Relaxed structures: ScHfCo2

Films of ScHfCo2 with (110) faces were cut to different thicknesses. Each has the bulk's composition, and bare surfaces. The in-plane lattice was held at the bulk's, and all atoms relaxed.

ScHfCo2 (P4/mmm), spin-polarized, relaxed in r2SCAN:
{"group": "P4/mmm", "cell": {"a": 3.153, "c": 6.319}, "sites": [["Co", "2h", 0.5, 0.5, 0.2589], ["Hf", "1b", 0, 0, 0.5], ["Sc", "1a", 0, 0, 0]]}

ScHfCo2 (P4/mmm), spin-polarized, relaxed in PBEsol:
{"group": "P4/mmm", "cell": {"a": 3.107, "c": 6.222}, "sites": [["Co", "2h", 0.5, 0.5, 0.2588], ["Hf", "1b", 0, 0, 0.5], ["Sc", "1a", 0, 0, 0]]}

The (110) surface of ScHfCo2 (P4/mmm), 4.4 Å film, spin-polarized, relaxed in r2SCAN:
8
Lattice="6.3182 0 0 0 4.4593 0 0 0 15.1967" pbc="T T F"
Sc 0 2.23 6.402
Hf 3.159 2.23 6.417
Co 1.665 0 6.824
Co 4.653 0 6.824
Co 1.665 2.23 8.372
Co 4.653 2.23 8.372
Sc 0 0 8.795
Hf 3.159 0 8.779

The (110) surface of ScHfCo2 (P4/mmm), 4.4 Å film, spin-polarized, relaxed in PBEsol:
8
Lattice="6.222 0 0 0 4.3933 0 0 0 15.1967" pbc="T T F"
Sc 0 2.197 6.455
Hf 3.111 2.197 6.46
Co 1.629 0 6.815
Co 4.593 0 6.815
Co 1.629 2.197 8.382
Co 4.593 2.197 8.382
Sc 0 0 8.742
Hf 3.111 0 8.737

The (110) surface of ScHfCo2 (P4/mmm), 6.6 Å film, spin-polarized, relaxed in r2SCAN:
12
Lattice="6.3182 0 0 0 4.4593 0 0 0 17.3933" pbc="T T F"
Sc 0 2.23 6.442
Hf 3.159 2.23 6.51
Co 1.629 0 6.613
Co 4.689 0 6.613
Sc 0 0 8.697
Hf 3.159 0 8.697
Co 1.644 2.23 8.697
Co 4.674 2.23 8.697
Co 1.629 0 10.781
Co 4.689 0 10.781
Hf 3.159 2.23 10.883
Sc 0 2.23 10.951

The (110) surface of ScHfCo2 (P4/mmm), 6.6 Å film, spin-polarized, relaxed in PBEsol:
12
Lattice="6.222 0 0 0 4.3933 0 0 0 17.3933" pbc="T T F"
Sc 0 2.197 6.43
Hf 3.111 2.197 6.526
Co 1.617 0 6.699
Co 4.605 0 6.699
Sc 0 0 8.697
Hf 3.111 0 8.697
Co 1.613 2.197 8.697
Co 4.609 2.197 8.697
Co 1.617 0 10.694
Co 4.605 0 10.694
Hf 3.111 2.197 10.867
Sc 0 2.197 10.963

The (110) surface of ScHfCo2 (P4/mmm), 8.8 Å film, spin-polarized, relaxed in r2SCAN:
16
Lattice="6.3182 0 0 0 4.4593 0 0 0 19.59" pbc="T T F"
Sc 0 2.23 6.413
Hf 3.159 2.23 6.491
Co 1.637 0 6.626
Co 4.681 0 6.626
Co 1.635 2.23 8.639
Co 4.684 2.23 8.639
Sc 0 0 8.679
Hf 3.159 0 8.691
Sc 0 2.23 10.911
Hf 3.159 2.23 10.899
Co 1.635 0 10.951
Co 4.684 0 10.951
Co 1.637 2.23 12.964
Co 4.681 2.23 12.964
Hf 3.159 0 13.099
Sc 0 0 13.177

The (110) surface of ScHfCo2 (P4/mmm), 8.8 Å film, spin-polarized, relaxed in PBEsol:
16
Lattice="6.222 0 0 0 4.3933 0 0 0 19.59" pbc="T T F"
Sc 0 2.197 6.42
Hf 3.111 2.197 6.508
Co 1.622 0 6.752
Co 4.6 0 6.752
Co 1.605 2.197 8.631
Co 4.617 2.197 8.631
Sc 0 0 8.693
Hf 3.111 0 8.719
Sc 0 2.197 10.897
Hf 3.111 2.197 10.871
Co 1.605 0 10.959
Co 4.617 0 10.959
Co 1.622 2.197 12.839
Co 4.6 2.197 12.839
Hf 3.111 0 13.082
Sc 0 0 13.17
